Relaxed structures: MgS2

The crystal structure of MgS2 was changed from R-3m to Cmc21 or C2/m. The composition was held, and the atoms and the lattice relaxed within each structure's symmetry.

MgS2 (R-3m), started as R-3m, relaxed in revPBE+D4 (our DFT code):
{"group": "R-3m", "cell": {"a": 3.893, "c": 13.655}, "sites": [["Mg", "3b", 0, 0, 0.5], ["S", "6c", 0, 0, 0.0765]]}

MgS2 (R-3m), started as R-3m, relaxed in PBE+D3(BJ) (CP2K):
{"group": "R-3m", "cell": {"a": 3.963, "c": 13.643}, "sites": [["Mg", "3b", 0, 0, 0.5], ["S", "6c", 0, 0, 0.0768]]}

MgS2 (P63/mmc), relaxed in PBE (VASP):
{"group": "P6_3/mmc", "cell": {"a": 3.973, "c": 9.164}, "sites": [["Mg", "2a", 0, 0, 0], ["S", "4f", "1/3", "2/3", 0.6352]]}

MgS2 (P63/mmc), relaxed in revPBE+D4 (our DFT code):
{"group": "P6_3/mmc", "cell": {"a": 3.889, "c": 9.117}, "sites": [["Mg", "2a", 0, 0, 0], ["S", "4f", "1/3", "2/3", 0.6353]]}

MgS2 (P63/mmc), relaxed in r2SCAN (our DFT code):
{"group": "P6_3/mmc", "cell": {"a": 3.939, "c": 9.159}, "sites": [["Mg", "2a", 0, 0, 0], ["S", "4f", "1/3", "2/3", 0.6358]]}
